Relaxed structures: RuPtNi3Al5

Films of RuPtNi3Al5 with (110) faces were cut to different thicknesses. Each has the bulk's composition, and bare surfaces. The in-plane lattice was held at the bulk's, and all atoms relaxed.

The (110) surface of RuPtNi3Al5 (P4mm), 4.2 Å film, relaxed in r2SCAN:
20
Lattice="14.3639 0 0 0 4.1886 0 0 0 15.0903" pbc="T T F"
Al 10.017 0 6.433
Al 12.8 0 6.437
Al 1.478 0 6.502
Al 4.373 0 6.525
Al 7.248 0 6.463
Ru 2.929 2.094 6.482
Pt 14.233 2.094 6.483
Ni 5.888 2.094 6.632
Ni 8.65 2.094 6.627
Ni 11.384 2.094 6.631
Ni 5.888 0 8.458
Ni 8.65 0 8.464
Ni 11.384 0 8.459
Ru 2.929 0 8.609
Pt 14.233 0 8.607
Al 1.478 2.094 8.589
Al 4.373 2.094 8.565
Al 7.248 2.094 8.628
Al 10.017 2.094 8.657
Al 12.8 2.094 8.653

The (110) surface of RuPtNi3Al5 (P4mm), 4.2 Å film, relaxed in PBEsol:
20
Lattice="14.3664 0 0 0 4.1805 0 0 0 15.0903" pbc="T T F"
Al 7.246 0 6.449
Al 10.021 0 6.422
Al 12.803 0 6.416
Al 1.477 0 6.476
Al 4.373 0 6.503
Ru 2.927 2.09 6.498
Pt 14.242 2.09 6.501
Ni 5.882 2.09 6.644
Ni 8.651 2.09 6.636
Ni 11.393 2.09 6.642
Ni 5.882 0 8.446
Ni 11.393 0 8.448
Ni 8.651 0 8.454
Ru 2.927 0 8.593
Pt 14.242 0 8.589
Al 1.477 2.09 8.615
Al 4.373 2.09 8.588
Al 7.246 2.09 8.641
Al 10.021 2.09 8.668
Al 12.803 2.09 8.674

The (110) surface of RuPtNi3Al5 (P4mm), 6.3 Å film, relaxed in r2SCAN:
30
Lattice="14.3639 0 0 0 4.1886 0 0 0 17.1806" pbc="T T F"
Al 1.485 0 6.402
Al 12.803 0 6.367
Al 4.399 0 6.494
Al 7.215 0 6.501
Al 10.019 0 6.512
Ru 2.944 2.094 6.483
Pt 14.262 2.094 6.53
Ni 11.408 2.094 6.639
Ni 5.842 2.094 6.663
Ni 8.617 2.094 6.664
Ru 2.924 0 8.59
Ni 5.818 0 8.59
Ni 8.608 0 8.59
Ni 11.454 0 8.59
Pt 14.297 0 8.59
Al 1.539 2.094 8.59
Al 4.338 2.094 8.59
Al 7.203 2.094 8.59
Al 10.027 2.094 8.59
Al 12.808 2.094 8.59
Ni 5.842 2.094 10.518
Ni 8.617 2.094 10.517
Ni 11.408 2.094 10.542
Al 4.399 0 10.687
Al 7.215 0 10.679
Al 10.019 0 10.669
Ru 2.944 2.094 10.698
Pt 14.262 2.094 10.65
Al 1.485 0 10.779
Al 12.803 0 10.813

The (110) surface of RuPtNi3Al5 (P4mm), 6.3 Å film, relaxed in PBEsol:
30
Lattice="14.3664 0 0 0 4.1805 0 0 0 17.1806" pbc="T T F"
Al 1.489 0 6.387
Al 12.813 0 6.365
Al 4.391 0 6.484
Al 7.21 0 6.504
Al 10.024 0 6.516
Ru 2.942 2.09 6.498
Pt 14.276 2.09 6.538
Ni 11.419 2.09 6.641
Ni 5.832 2.09 6.664
Ni 8.616 2.09 6.668
Ru 2.921 0 8.59
Ni 5.811 0 8.59
Ni 8.606 0 8.59
Ni 11.465 0 8.59
Pt 14.303 0 8.59
Al 1.532 2.09 8.59
Al 4.343 2.09 8.59
Al 7.2 2.09 8.59
Al 10.031 2.09 8.59
Al 12.812 2.09 8.59
Ni 5.832 2.09 10.516
Ni 8.616 2.09 10.512
Ni 11.419 2.09 10.54
Pt 14.276 2.09 10.643
Al 4.391 0 10.697
Al 7.21 0 10.677
Al 10.024 0 10.664
Ru 2.942 2.09 10.682
Al 1.489 0 10.794
Al 12.813 0 10.815

The (110) surface of RuPtNi3Al5 (P4mm), 8.4 Å film, relaxed in r2SCAN:
40
Lattice="14.3639 0 0 0 4.1886 0 0 0 19.2709" pbc="T T F"
Al 1.496 0 6.382
Al 12.794 0 6.387
Ru 2.965 2.094 6.424
Al 4.418 0 6.496
Al 7.216 0 6.546
Al 10.003 0 6.543
Pt 14.253 2.094 6.509
Ni 11.384 2.094 6.633
Ni 5.858 2.094 6.654
Ni 8.613 2.094 6.687
Al 1.562 2.094 8.496
Ru 2.93 0 8.591
Ni 11.453 0 8.628
Pt 14.322 0 8.64
Al 4.341 2.094 8.551
Al 7.193 2.094 8.611
Al 10.022 2.094 8.621
Al 12.792 2.094 8.551
Ni 5.795 0 8.66
Ni 8.592 0 8.654
Al 10.022 0 10.65
Ni 5.795 2.094 10.61
Ni 8.592 2.094 10.617
Ni 11.453 2.094 10.643
Pt 14.322 2.094 10.631
Al 4.341 0 10.719
Al 7.193 0 10.66
Al 12.792 0 10.72
Ru 2.93 2.094 10.68
Al 1.562 0 10.775
Ni 5.858 0 12.617
Ni 8.613 0 12.584
Ni 11.384 0 12.638
Al 7.216 2.094 12.725
Al 10.003 2.094 12.728
Ru 2.965 0 12.846
Pt 14.253 0 12.762
Al 4.418 2.094 12.775
Al 1.496 2.094 12.889
Al 12.794 2.094 12.884

The (110) surface of RuPtNi3Al5 (P4mm), 8.4 Å film, relaxed in PBEsol:
40
Lattice="14.3664 0 0 0 4.1805 0 0 0 19.2709" pbc="T T F"
Al 1.501 0 6.365
Al 12.801 0 6.386
Ru 2.964 2.09 6.441
Al 4.412 0 6.483
Al 7.213 0 6.547
Al 10.006 0 6.547
Pt 14.269 2.09 6.524
Ni 11.395 2.09 6.639
Ni 5.846 2.09 6.656
Ni 8.611 2.09 6.693
Al 1.562 2.09 8.507
Ru 2.93 0 8.593
Ni 11.46 0 8.629
Pt 14.33 0 8.638
Al 4.343 2.09 8.559
Al 7.19 2.09 8.613
Al 10.023 2.09 8.624
Al 12.797 2.09 8.557
Ni 5.789 0 8.658
Ni 8.59 0 8.655
Al 10.023 0 10.647
Ni 5.789 2.09 10.613
Ni 8.59 2.09 10.616
Ni 11.46 2.09 10.642
Pt 14.33 2.09 10.633
Al 4.343 0 10.712
Al 7.19 0 10.658
Al 12.797 0 10.714
Ru 2.93 2.09 10.678
Al 1.562 0 10.764
Ni 5.846 0 12.615
Ni 8.611 0 12.578
Ni 11.395 0 12.632
Pt 14.269 0 12.747
Al 7.213 2.09 12.724
Al 10.006 2.09 12.724
Ru 2.964 0 12.83
Al 4.412 2.09 12.788
Al 1.501 2.09 12.906
Al 12.801 2.09 12.884
